Monoclinic Cs2SrPb2Se2S2 from first principles

This crystal was derived from Cs2SrSn2Se4 (C2/m) by replacing 50% of the Se by S in an ordered pattern, then replacing Sn by Pb.

Method
r2SCAN: meta-GGA DFT (our DFT code), gave the structure
HSE06: hybrid DFT (VASP), at the r2SCAN geometry
PBEsol: plane-wave DFT (our DFT code), relaxed for itself

Computing times, on virtual CPUs of a shared AMD EPYC server
Method | k-points | One run
r2SCAN (our DFT code) | 6×3×6 | 95 s on 1 CPU
PBEsol (our DFT code) | 6×3×6 | 55 s on 1 CPU
mBJ (VASP) | 6×3×6 | not given
mTASK (VASP) | 6×3×6 | not given
DD-PBE0 (our DFT code) | 4×2×4 | 2.6 min on 2 CPUs
HSE06 (VASP) | 4×2×4 | not given
One run is the wall time to compute the 9-atom cell from scratch, at fixed geometry with those k-points, plus any analysis of its bands, orbitals and charges, which differs between methods. One run of DD-PBE0 (our DFT code) leaves out the run for its permittivity.

Spin-orbit coupling is left out of the properties listed below, though the crystal holds Pb. The formation energy's elemental references include the S8 molecule.

Structure
The crystal is monoclinic (C2/m). Its primitive cell in POSCAR format:
Cs2SrPb2Se2S2
1.0
0 4.2546 0
-4.3233 0 7.7104
9.6611 -2.1273 0.0564
Se S Sr Pb Cs
2 2 1 2 2
Direct
0.1841 0.2355 0.3683
0.8159 0.7645 0.6317
0.4739 0.2105 0.9478
0.5261 0.7895 0.0522
0 0 0
0.3234 0.9835 0.6468
0.6766 0.0165 0.3532
0.1163 0.5515 0.2325
0.8837 0.4485 0.7675

Properties
Property | r2SCAN | HSE06 | PBEsol
Band gap (eV) | 1.77 | 2.06 | 1.37
Formation energy (eV/atom) | −1.308 | n/a | −1.098
Volume per atom (Å³) | 35.33 | n/a | 33.56
Mean static permittivity | 10.9 | n/a | 12.1
Bulk modulus (GPa) | n/a | n/a | 19
Harmonic-mean hole mass (m_e) | n/a | n/a | 1.14

In r2SCAN the gap is direct; the valence edge is mainly Se p and S p. mTASK in the program VASP disagrees on the harmonic-mean hole mass, giving 1.73 m_e. LDA in the program VASP disagrees on the harmonic-mean hole mass, giving 0.81 m_e.

Stability
At 0 K, r2SCAN finds no imaginary vibration at the zone centre.